Relaxed structures: GaAl3As3Sb

In GaAl3As3Sb, one Al atom in 12 (next to 2 As and 2 Sb) was replaced by Be, Cd or Sn. All runs used one cell of 32 atoms, in which the atoms and the lattice relaxed.

GaAl3As3Sb (Amm2), relaxed in PBEsol:
{"group": "Amm2", "cell": {"a": 4.101, "b": 8.2, "c": 11.582}, "sites": [["Al", "2b", 0.5, 0, 0.0107], ["Al", "4d", 0, 0.2405, 0.2452], ["As", "2a", 0, 0, 0.3746], ["As", "4e", 0.5, 0.2487, 0.6254], ["Ga", "2b", 0.5, 0, 0.4988], ["Sb", "2a", 0, 0, 0.8747]]}

GaAl3As3Sb (Amm2), relaxed in r2SCAN+SOC:
{"group": "Amm2", "cell": {"a": 4.106, "b": 8.213, "c": 11.605}, "sites": [["Al", "2b", 0.5, 0, 0.0105], ["Al", "4d", 0, 0.2405, 0.2453], ["As", "2a", 0, 0, 0.3744], ["As", "4e", 0.5, 0.2494, 0.6255], ["Ga", "2b", 0.5, 0, 0.499], ["Sb", "2a", 0, 0, 0.8746]]}

Be substituting for Al (next to 2 As and 2 Sb) in GaAl3As3Sb (Amm2), 1 in 12, relaxed in r2SCAN:
{"group": "Cmm2", "cell": {"a": 8.057, "b": 16.37, "c": 11.65}, "sites": [["Al", "2a", 0, 0, 0.9889], ["Al", "4e", 0, 0.2486, 0.4871], ["Al", "8f", 0.246, 0.3807, 0.7573], ["Al", "8f", 0.2486, 0.3714, 0.2519], ["As", "4c", 0.25, 0.25, 0.1261], ["As", "4d", 0.2498, 0, 0.6268], ["As", "4e", 0, 0.123, 0.3732], ["As", "4e", 0, 0.1264, 0.8762], ["As", "4e", 0, 0.3752, 0.376], ["As", "4e", 0, 0.3818, 0.8825], ["Be", "2b", 0, 0.5, 0.9801], ["Ga", "2a", 0, 0, 0.5015], ["Ga", "2b", 0, 0.5, 0.5019], ["Ga", "4e", 0, 0.2532, 0.9998], ["Sb", "4c", 0.25, 0.25, 0.6286], ["Sb", "4d", 0.2312, 0.5, 0.1194]]}

Be substituting for Al (next to 2 As and 2 Sb) in GaAl3As3Sb (Amm2), 1 in 12, relaxed in PBEsol:
{"group": "Cmm2", "cell": {"a": 8.05, "b": 16.32, "c": 11.622}, "sites": [["Al", "2a", 0, 0, 0.9898], ["Al", "4e", 0, 0.2483, 0.4871], ["Al", "8f", 0.2456, 0.3808, 0.7576], ["Al", "8f", 0.2484, 0.3717, 0.2517], ["As", "4c", 0.25, 0.25, 0.1256], ["As", "4d", 0.2498, 0, 0.6265], ["As", "4e", 0, 0.1224, 0.3727], ["As", "4e", 0, 0.1267, 0.8764], ["As", "4e", 0, 0.3755, 0.376], ["As", "4e", 0, 0.3823, 0.8835], ["Be", "2b", 0, 0.5, 0.9808], ["Ga", "2a", 0, 0, 0.5017], ["Ga", "2b", 0, 0.5, 0.502], ["Ga", "4e", 0, 0.2533, 0.9999], ["Sb", "4c", 0.25, 0.25, 0.6285], ["Sb", "4d", 0.2293, 0.5, 0.1181]]}

Be substituting for Al (next to 2 As and 2 Sb) in GaAl3As3Sb (Amm2), 1 in 12, relaxed in r2SCAN+SOC:
{"group": "Cmm2", "cell": {"a": 8.06, "b": 16.361, "c": 11.65}, "sites": [["Al", "2a", 0, 0, 0.9893], ["Al", "4e", 0, 0.2486, 0.4868], ["Al", "8f", 0.246, 0.3809, 0.7576], ["Al", "8f", 0.2487, 0.3715, 0.2518], ["As", "4c", 0.25, 0.25, 0.1259], ["As", "4d", 0.2498, 0, 0.6267], ["As", "4e", 0, 0.123, 0.3731], ["As", "4e", 0, 0.1263, 0.8762], ["As", "4e", 0, 0.3753, 0.3757], ["As", "4e", 0, 0.3819, 0.8825], ["Be", "2b", 0, 0.5, 0.981], ["Ga", "2a", 0, 0, 0.5016], ["Ga", "2b", 0, 0.5, 0.5019], ["Ga", "4e", 0, 0.2533, 0.9998], ["Sb", "4c", 0.25, 0.25, 0.6288], ["Sb", "4d", 0.2316, 0.5, 0.1191]]}

Cd substituting for Al (next to 2 As and 2 Sb) in GaAl3As3Sb (Amm2), 1 in 12, relaxed in r2SCAN:
{"group": "Cmm2", "cell": {"a": 8.138, "b": 16.558, "c": 11.721}, "sites": [["Al", "2a", 0, 0, 0.9841], ["Al", "4e", 0, 0.2521, 0.4883], ["Al", "8f", 0.2478, 0.1311, 0.2562], ["Al", "8f", 0.2494, 0.3783, 0.7534], ["As", "4c", 0.25, 0.25, 0.1261], ["As", "4d", 0.2488, 0.5, 0.6274], ["As", "4e", 0, 0.1248, 0.8741], ["As", "4e", 0, 0.126, 0.3786], ["As", "4e", 0, 0.3664, 0.8696], ["As", "4e", 0, 0.3764, 0.3742], ["Cd", "2b", 0, 0.5, 0.9825], ["Ga", "2a", 0, 0, 0.5031], ["Ga", "2b", 0, 0.5, 0.5013], ["Ga", "4e", 0, 0.2484, 0], ["Sb", "4c", 0.25, 0.25, 0.6236], ["Sb", "4d", 0.24, 0, 0.1333]]}

Cd substituting for Al (next to 2 As and 2 Sb) in GaAl3As3Sb (Amm2), 1 in 12, relaxed in PBEsol:
{"group": "Cmm2", "cell": {"a": 8.115, "b": 16.519, "c": 11.706}, "sites": [["Al", "2a", 0, 0, 0.9842], ["Al", "4e", 0, 0.2523, 0.4876], ["Al", "8f", 0.2476, 0.131, 0.256], ["Al", "8f", 0.2494, 0.3784, 0.7535], ["As", "4c", 0.25, 0.25, 0.1259], ["As", "4d", 0.2488, 0.5, 0.6273], ["As", "4e", 0, 0.1253, 0.8744], ["As", "4e", 0, 0.1255, 0.3789], ["As", "4e", 0, 0.3667, 0.8704], ["As", "4e", 0, 0.3769, 0.3741], ["Cd", "2b", 0, 0.5, 0.9823], ["Ga", "2a", 0, 0, 0.5033], ["Ga", "2b", 0, 0.5, 0.5015], ["Ga", "4e", 0, 0.2486, 0.0003], ["Sb", "4c", 0.25, 0.25, 0.6237], ["Sb", "4d", 0.2414, 0, 0.1326]]}

Cd substituting for Al (next to 2 As and 2 Sb) in GaAl3As3Sb (Amm2), 1 in 12, relaxed in r2SCAN+SOC:
{"group": "Cmm2", "cell": {"a": 8.132, "b": 16.562, "c": 11.722}, "sites": [["Al", "2a", 0, 0, 0.9841], ["Al", "4e", 0, 0.2521, 0.488], ["Al", "8f", 0.2478, 0.1311, 0.2561], ["Al", "8f", 0.2493, 0.3784, 0.7533], ["As", "4c", 0.25, 0.25, 0.1261], ["As", "4d", 0.2487, 0.5, 0.6275], ["As", "4e", 0, 0.1248, 0.8742], ["As", "4e", 0, 0.1259, 0.3787], ["As", "4e", 0, 0.3664, 0.8697], ["As", "4e", 0, 0.3764, 0.3743], ["Cd", "2b", 0, 0.5, 0.9824], ["Ga", "2a", 0, 0, 0.5032], ["Ga", "2b", 0, 0.5, 0.5013], ["Ga", "4e", 0, 0.2484, 0], ["Sb", "4c", 0.25, 0.25, 0.6238], ["Sb", "4d", 0.24, 0, 0.1334]]}

Sn substituting for Al (next to 2 As and 2 Sb) in GaAl3As3Sb (Amm2), 1 in 12, relaxed in r2SCAN:
{"group": "Cmm2", "cell": {"a": 8.249, "b": 16.607, "c": 11.634}, "sites": [["Al", "2a", 0, 0, 0.9839], ["Al", "4e", 0, 0.2511, 0.4887], ["Al", "8f", 0.247, 0.12, 0.7518], ["Al", "8f", 0.2498, 0.1326, 0.2572], ["As", "4c", 0.25, 0.25, 0.1262], ["As", "4d", 0.2498, 0.5, 0.6261], ["As", "4e", 0, 0.1247, 0.8735], ["As", "4e", 0, 0.1261, 0.3755], ["As", "4e", 0, 0.3671, 0.8676], ["As", "4e", 0, 0.3757, 0.3746], ["Ga", "2a", 0, 0, 0.5008], ["Ga", "2b", 0, 0.5, 0.5014], ["Ga", "4e", 0, 0.2474, 0.0025], ["Sb", "4c", 0.25, 0.25, 0.6246], ["Sb", "4d", 0.234, 0, 0.1341], ["Sn", "2b", 0, 0.5, 0.9909]]}

Sn substituting for Al (next to 2 As and 2 Sb) in GaAl3As3Sb (Amm2), 1 in 12, relaxed in PBEsol:
{"group": "Cmm2", "cell": {"a": 8.238, "b": 16.543, "c": 11.603}, "sites": [["Al", "2a", 0, 0, 0.983], ["Al", "4e", 0, 0.251, 0.4884], ["Al", "8f", 0.2467, 0.1199, 0.7521], ["Al", "8f", 0.25, 0.3672, 0.2576], ["As", "4c", 0.25, 0.25, 0.1256], ["As", "4d", 0.2498, 0, 0.6252], ["As", "4e", 0, 0.1254, 0.3755], ["As", "4e", 0, 0.1257, 0.8737], ["As", "4e", 0, 0.3671, 0.8675], ["As", "4e", 0, 0.3763, 0.3749], ["Ga", "2a", 0, 0, 0.5005], ["Ga", "2b", 0, 0.5, 0.5017], ["Ga", "4e", 0, 0.2479, 0.0027], ["Sb", "4c", 0.25, 0.25, 0.6246], ["Sb", "4d", 0.2334, 0, 0.1341], ["Sn", "2b", 0, 0.5, 0.9913]]}

Sn substituting for Al (next to 2 As and 2 Sb) in GaAl3As3Sb (Amm2), 1 in 12, relaxed in r2SCAN+SOC:
{"group": "Cmm2", "cell": {"a": 8.245, "b": 16.611, "c": 11.633}, "sites": [["Al", "2a", 0, 0, 0.9839], ["Al", "4e", 0, 0.2511, 0.4886], ["Al", "8f", 0.2471, 0.12, 0.7518], ["Al", "8f", 0.2499, 0.1327, 0.2572], ["As", "4c", 0.25, 0.25, 0.1263], ["As", "4d", 0.2497, 0.5, 0.6261], ["As", "4e", 0, 0.1247, 0.8735], ["As", "4e", 0, 0.126, 0.3756], ["As", "4e", 0, 0.3672, 0.8678], ["As", "4e", 0, 0.3756, 0.3746], ["Ga", "2a", 0, 0, 0.5008], ["Ga", "2b", 0, 0.5, 0.5013], ["Ga", "4e", 0, 0.2473, 0.0024], ["Sb", "4c", 0.25, 0.25, 0.6246], ["Sb", "4d", 0.2343, 0, 0.1341], ["Sn", "2b", 0, 0.5, 0.9907]]}
